Relaxed structures: Sr2ZrFeO6

A uniaxial stress strained Sr2ZrFeO6 along [110]. Positive strain is tensile. The atoms and the rest of the lattice relaxed, so that the only stress is the imposed one.

Sr2ZrFeO6 (Fm-3m), spin-polarized, unstable to distortion according to a learned potential, relaxed in PBE (Quantum ESPRESSO):
{"group": "Fm-3m", "cell": {"a": 7.933}, "sites": [["Fe", "4a", 0, 0, 0], ["O", "24e", 0, 0, 0.2384], ["Sr", "8c", 0.25, 0.25, 0.25], ["Zr", "4b", 0, 0, 0.5]]}

Sr2ZrFeO6 (Fm-3m), -1.6% uniaxial strain along [110], spin-polarized, relaxed in PBE (Quantum ESPRESSO):
{"group": "Immm", "cell": {"a": 5.519, "b": 5.643, "c": 7.957}, "sites": [["Fe", "2a", 0, 0, 0], ["O", "4i", 0, 0, 0.2386], ["O", "8n", 0.239, 0.2376, 0], ["Sr", "4j", 0, 0.5, 0.2527], ["Zr", "2c", 0, 0, 0.5]]}

Sr2ZrFeO6 (Fm-3m), -0.8% uniaxial strain along [110], spin-polarized, relaxed in PBE (Quantum ESPRESSO):
{"group": "Immm", "cell": {"a": 5.564, "b": 5.626, "c": 7.945}, "sites": [["Fe", "2a", 0, 0, 0], ["O", "4i", 0, 0, 0.2385], ["O", "8n", 0.2387, 0.2381, 0], ["Sr", "4j", 0, 0.5, 0.2513], ["Zr", "2c", 0, 0, 0.5]]}

Sr2ZrFeO6 (Fm-3m), +1.6% uniaxial strain along [110], spin-polarized, relaxed in PBE (Quantum ESPRESSO):
{"group": "Immm", "cell": {"a": 5.579, "b": 5.699, "c": 7.91}, "sites": [["Fe", "2a", 0, 0, 0], ["O", "4i", 0, 0, 0.2383], ["O", "8n", 0.2393, 0.238, 0], ["Sr", "4j", 0, 0.5, 0.2526], ["Zr", "2c", 0, 0, 0.5]]}

Sr2ZrFeO6 (Fm-3m), +1.6% uniaxial strain along [110], other dimensions held, spin-polarized, relaxed in PBE (Quantum ESPRESSO):
{"group": "Immm", "cell": {"a": 5.609, "b": 5.699, "c": 7.933}, "sites": [["Fe", "2a", 0, 0, 0], ["O", "4i", 0, 0, 0.2384], ["O", "8n", 0.2392, 0.2382, 0], ["Sr", "4j", 0, 0.5, 0.252], ["Zr", "2c", 0, 0, 0.5]]}
